Relaxed structures: YTiPt6

One point defect at a time was put into YTiPt6: Ti vacancy; Pt vacancy (next to 8 Pt and 4 Ti); Pt vacancy (next to 8 Pt, 2 Ti and 2 Y). The perfect cell has 32 atoms. Its lattice was held, and the atoms relaxed.

A neutral Ti vacancy in YTiPt6 (P4/mmm), 32-atom cell, relaxed in r2SCAN (VASP):
{"group": "I4/mmm", "cell": {"a": 8.034, "c": 16.008}, "sites": [["Pt", "8f", 0.25, 0.25, 0.25], ["Pt", "8h", 0.2486, 0.2486, 0.5], ["Pt", "16n", 0, 0.2489, 0.1154], ["Pt", "16n", 0, 0.2499, 0.3829], ["Ti", "2b", 0, 0, 0.5], ["Ti", "4c", 0, 0.5, 0], ["Y", "4d", 0, 0.5, 0.25], ["Y", "4e", 0, 0, 0.2485]]}

A neutral Ti vacancy in YTiPt6 (P4/mmm), 32-atom cell, relaxed in PBEsol (VASP):
{"group": "I4/mmm", "cell": {"a": 7.97, "c": 15.881}, "sites": [["Pt", "8f", 0.25, 0.25, 0.25], ["Pt", "8h", 0.2486, 0.2486, 0.5], ["Pt", "16n", 0, 0.2487, 0.1159], ["Pt", "16n", 0, 0.25, 0.3825], ["Ti", "2b", 0, 0, 0.5], ["Ti", "4c", 0, 0.5, 0], ["Y", "4d", 0, 0.5, 0.25], ["Y", "4e", 0, 0, 0.2486]]}

A neutral Pt vacancy (next to 8 Pt and 4 Ti) in YTiPt6 (P4/mmm), 32-atom cell, relaxed in r2SCAN (VASP):
{"group": "I4/mmm", "cell": {"a": 8.034, "c": 16.008}, "sites": [["Pt", "2a", 0, 0, 0], ["Pt", "4c", 0, 0.5, 0], ["Pt", "4d", 0, 0.5, 0.25], ["Pt", "4e", 0, 0, 0.2524], ["Pt", "16n", 0, 0.2435, 0.3872], ["Pt", "16n", 0, 0.2511, 0.1168], ["Ti", "8h", 0.2476, 0.2476, 0.5], ["Y", "8f", 0.25, 0.25, 0.25]]}

A neutral Pt vacancy (next to 8 Pt and 4 Ti) in YTiPt6 (P4/mmm), 32-atom cell, relaxed in PBEsol (VASP):
{"group": "I4/mmm", "cell": {"a": 7.97, "c": 15.881}, "sites": [["Pt", "2a", 0, 0, 0], ["Pt", "4c", 0, 0.5, 0], ["Pt", "4d", 0, 0.5, 0.25], ["Pt", "4e", 0, 0, 0.2521], ["Pt", "16n", 0, 0.2439, 0.3864], ["Pt", "16n", 0, 0.251, 0.1173], ["Ti", "8h", 0.2477, 0.2477, 0.5], ["Y", "8f", 0.25, 0.25, 0.25]]}

A neutral Pt vacancy (next to 8 Pt, 2 Ti and 2 Y) in YTiPt6 (P4/mmm), 32-atom cell, relaxed in r2SCAN (VASP):
{"group": "Imm2", "cell": {"a": 8.034, "b": 8.034, "c": 16.008}, "sites": [["Pt", "2a", 0, 0, 0.1183], ["Pt", "2a", 0, 0, 0.6165], ["Pt", "2a", 0, 0, 0.8817], ["Pt", "2b", 0, 0.5, 0.1112], ["Pt", "2b", 0, 0.5, 0.3843], ["Pt", "2b", 0, 0.5, 0.6201], ["Pt", "2b", 0, 0.5, 0.884], ["Pt", "4d", 0, 0.2423, 0.4977], ["Pt", "4d", 0, 0.2453, 0.9991], ["Pt", "4d", 0, 0.2532, 0.7508], ["Pt", "4d", 0, 0.2551, 0.2502], ["Pt", "8e", 0.2476, 0.2498, 0.3833], ["Pt", "8e", 0.249, 0.2518, 0.6165], ["Ti", "4c", 0.2435, 0, 0.4979], ["Ti", "4c", 0.2497, 0, 0.0007], ["Y", "4c", 0.2403, 0, 0.2554], ["Y", "4c", 0.2483, 0, 0.749]]}

A neutral Pt vacancy (next to 8 Pt, 2 Ti and 2 Y) in YTiPt6 (P4/mmm), 32-atom cell, relaxed in PBEsol (VASP):
{"group": "Imm2", "cell": {"a": 7.97, "b": 7.97, "c": 15.881}, "sites": [["Pt", "2a", 0, 0, 0.1184], ["Pt", "2a", 0, 0, 0.6166], ["Pt", "2a", 0, 0, 0.8816], ["Pt", "2b", 0, 0.5, 0.1123], ["Pt", "2b", 0, 0.5, 0.3835], ["Pt", "2b", 0, 0.5, 0.6206], ["Pt", "2b", 0, 0.5, 0.8832], ["Pt", "4d", 0, 0.2438, 0.4979], ["Pt", "4d", 0, 0.2463, 0.9992], ["Pt", "4d", 0, 0.2539, 0.7508], ["Pt", "4d", 0, 0.2558, 0.25], ["Pt", "8e", 0.2478, 0.2503, 0.3829], ["Pt", "8e", 0.2491, 0.2516, 0.617], ["Ti", "4c", 0.2442, 0, 0.4978], ["Ti", "4c", 0.2498, 0.5, 0.5006], ["Y", "4c", 0.2393, 0, 0.2555], ["Y", "4c", 0.2476, 0, 0.7491]]}
